Relaxed structures: Ga2B2P3Sb

In Ga2B2P3Sb, one P atom in 12 (site 2 of 6) was replaced by Si, Se or Te. All runs used one cell of 32 atoms, in which the atoms and the lattice relaxed.

Si substituting for P (site 2 of 6) in Ga2B2P3Sb (P1), 1 in 12, relaxed in r2SCAN:
32
Lattice="-0.0003 -7.1767 -0.0001 -8.1834 -1.7945 -0.062 -0.5043 1.794 -9.4568" pbc="T T T"
P -7.121 -5.387 -9.03
P -7.122 -1.79 -9.048
Ga -3.463 -3.598 -8.406
Ga -3.459 0.01 -8.404
P -2.063 -5.381 -8.096
P -2.081 -1.796 -8.108
B -6.685 -1.801 -7.085
B -6.692 -5.377 -7.049
Sb -5.357 -3.59 -6.68
Sb -5.358 0 -6.679
Ga -1.37 -5.389 -5.89
Ga -1.371 -1.788 -5.895
P -8.068 -1.795 -5.653
P -8.096 -5.382 -5.613
B -4.343 -7.168 -4.653
B -4.347 -3.599 -4.665
P -3.29 -5.375 -4.531
P -3.298 -1.804 -4.531
B -7.408 -1.795 -3.783
B -7.458 -5.382 -3.706
Sb -6.1 -7.181 -3.187
Sb -6.098 -3.585 -3.191
Ga -2.258 -5.42 -2.455
Ga -2.257 -1.757 -2.456
P -0.716 -3.589 -2.295
Si -0.654 0 -2.313
B -5.183 -7.177 -0.994
P -4.093 -5.373 -0.958
B -5.189 -3.588 -0.998
P -4.091 -1.804 -0.955
Ga -7.974 -5.384 -0.174
Ga -7.969 -1.792 -0.186

Si substituting for P (site 2 of 6) in Ga2B2P3Sb (P1), 1 in 12, relaxed in PBEsol:
32
Lattice="-0.0005 -7.1303 0 -8.1621 -1.7831 -0.0628 -0.5042 1.7825 -9.4165" pbc="T T T"
P -7.093 -5.352 -8.986
P -7.094 -1.778 -9.008
Ga -3.46 -3.576 -8.371
Ga -3.455 0.011 -8.368
P -2.049 -5.346 -8.064
P -2.07 -1.785 -8.076
B -6.67 -1.79 -7.06
B -6.68 -5.342 -7.018
Sb -5.349 -3.567 -6.644
Sb -5.351 0 -6.643
Ga -1.371 -5.354 -5.858
Ga -1.374 -1.775 -5.863
P -8.069 -5.347 -5.587
P -8.04 -1.783 -5.632
B -4.333 -7.122 -4.627
B -4.337 -3.575 -4.639
P -3.297 -5.341 -4.515
P -3.306 -1.792 -4.513
B -7.374 -1.784 -3.78
B -7.434 -5.347 -3.695
Sb -6.086 -7.134 -3.165
Sb -6.083 -3.564 -3.171
Ga -2.258 -5.388 -2.443
Ga -2.256 -1.743 -2.444
P -0.711 -3.567 -2.294
Si -0.641 0 -2.317
B -5.169 -7.131 -0.987
P -4.096 -5.339 -0.957
B -5.175 -3.565 -0.994
P -4.093 -1.791 -0.954
Ga -7.947 -5.35 -0.185
Ga -7.94 -1.779 -0.196

Se substituting for P (site 2 of 6) in Ga2B2P3Sb (P1), 1 in 12, relaxed in r2SCAN:
32
Lattice="-0.0024 -7.3967 0.0065 -8.0628 -1.852 -0.022 -0.4524 1.8576 -9.4144" pbc="T T T"
Ga -8.236 0.006 -9.398
P -6.958 -5.519 -8.988
P -6.961 -1.868 -8.991
Ga -3.367 -0.004 -8.355
Ga -3.365 -3.683 -8.349
P -2.047 -5.543 -8.055
P -2.023 -1.842 -8.064
B -6.532 -5.54 -6.985
B -6.523 -1.849 -6.993
Sb -5.255 -3.696 -6.622
Sb -5.256 0.005 -6.628
Ga -1.305 -1.843 -5.851
Ga -1.303 -5.539 -5.846
P -7.965 -5.543 -5.563
P -7.957 -1.846 -5.578
B -4.232 -7.392 -4.604
B -4.231 -3.697 -4.609
P -3.249 -5.551 -4.528
P -3.253 -1.84 -4.531
B -7.297 -5.547 -3.665
B -7.205 -1.847 -3.72
Sb -5.989 -3.71 -3.15
Sb -5.989 -7.383 -3.146
Ga -2.285 -5.413 -2.451
Ga -2.286 -1.978 -2.455
P -0.696 -3.695 -2.28
Se -0.745 0.003 -2.269
B -5.062 -7.4 -0.982
B -5.069 -3.7 -0.983
P -4.06 -5.544 -0.928
P -4.063 -1.857 -0.933
Ga -7.843 -5.552 -0.119

Se substituting for P (site 2 of 6) in Ga2B2P3Sb (P1), 1 in 12, relaxed in PBEsol:
32
Lattice="-0.0082 -7.3256 0.0118 -8.0606 -1.8405 -0.0316 -0.4636 1.8461 -9.3694" pbc="T T T"
Ga -8.238 0.008 -9.376
P -6.954 -5.462 -8.943
P -6.96 -1.852 -8.943
Ga -3.382 -3.642 -8.305
Ga -3.382 0.001 -8.319
P -2.054 -5.485 -8.015
P -2.026 -1.82 -8.031
B -6.55 -5.488 -6.959
B -6.542 -1.832 -6.966
Sb -5.273 -3.662 -6.582
Sb -5.271 0.003 -6.596
Ga -1.318 -5.481 -5.81
Ga -1.317 -1.819 -5.82
P -7.956 -1.83 -5.553
P -7.965 -5.491 -5.543
B -4.248 -7.321 -4.577
B -4.243 -3.661 -4.576
P -3.269 -5.497 -4.507
P -3.27 -1.825 -4.514
B -7.296 -5.495 -3.662
B -7.214 -1.83 -3.708
Sb -6.001 -7.316 -3.127
Sb -5.998 -3.676 -3.13
Ga -2.287 -5.35 -2.441
Ga -2.286 -1.968 -2.448
P -0.685 -3.659 -2.278
Se -0.74 0.004 -2.269
B -5.067 -7.33 -0.981
B -5.073 -3.673 -0.978
P -4.067 -5.494 -0.927
P -4.07 -1.846 -0.94
Ga -7.836 -5.505 -0.139

Te substituting for P (site 2 of 6) in Ga2B2P3Sb (P1), 1 in 12, relaxed in r2SCAN:
32
Lattice="-0.0014 -7.4455 -0.0004 -8.0893 -1.8631 -0.0212 -0.4512 1.861 -9.459" pbc="T T T"
Ga -8.234 0.005 -9.34
P -6.972 -5.552 -9.02
P -6.989 -1.895 -9.021
Ga -3.375 -3.712 -8.392
Ga -3.37 -0.012 -8.4
P -2.061 -5.584 -8.066
P -2.03 -1.863 -8.1
B -6.537 -5.576 -7.018
B -6.524 -1.872 -7.042
Sb -5.266 -3.729 -6.659
Sb -5.262 0.003 -6.665
Ga -1.294 -5.583 -5.863
Ga -1.295 -1.861 -5.882
P -7.983 -5.584 -5.596
P -7.955 -1.864 -5.636
B -4.235 -3.747 -4.658
B -4.22 -7.424 -4.647
P -3.253 -5.579 -4.562
P -3.267 -1.869 -4.576
B -7.15 -1.862 -3.808
B -7.323 -5.587 -3.689
Sb -5.979 -7.424 -3.185
Sb -5.988 -3.749 -3.185
Ga -2.359 -5.373 -2.465
Ga -2.363 -2.075 -2.481
P -0.703 -3.723 -2.295
Te -0.772 -0.002 -2.261
B -5.082 -7.449 -0.992
B -5.112 -3.722 -0.976
P -4.101 -5.559 -0.923
P -4.099 -1.889 -0.927
Ga -7.877 -5.589 -0.117

Te substituting for P (site 2 of 6) in Ga2B2P3Sb (P1), 1 in 12, relaxed in PBEsol:
32
Lattice="-0.0073 -7.391 0.0082 -8.077 -1.8559 -0.0189 -0.449 1.858 -9.4049" pbc="T T T"
Ga -8.216 0.011 -9.293
P -6.951 -5.504 -8.956
P -6.969 -1.879 -8.962
Ga -3.375 -3.677 -8.336
Ga -3.366 -0.006 -8.349
P -2.021 -1.843 -8.053
P -2.058 -5.537 -8.014
B -6.535 -5.532 -6.971
B -6.519 -1.855 -7
Sb -5.267 -3.699 -6.609
Sb -5.261 0.005 -6.621
Ga -1.295 -5.535 -5.815
Ga -1.294 -1.837 -5.836
P -7.965 -5.541 -5.556
P -7.935 -1.849 -5.599
B -4.225 -7.37 -4.606
B -4.234 -3.713 -4.618
P -3.276 -1.852 -4.551
P -3.264 -5.537 -4.536
B -7.139 -1.849 -3.782
B -7.305 -5.546 -3.667
Sb -5.981 -3.722 -3.155
Sb -5.978 -7.371 -3.15
Ga -2.361 -2.068 -2.462
Ga -2.36 -5.322 -2.444
P -0.688 -3.694 -2.288
Te -0.767 0 -2.259
B -5.08 -7.399 -0.976
B -5.109 -3.7 -0.967
P -4.109 -5.527 -0.914
P -4.106 -1.878 -0.923
Ga -7.861 -5.555 -0.12
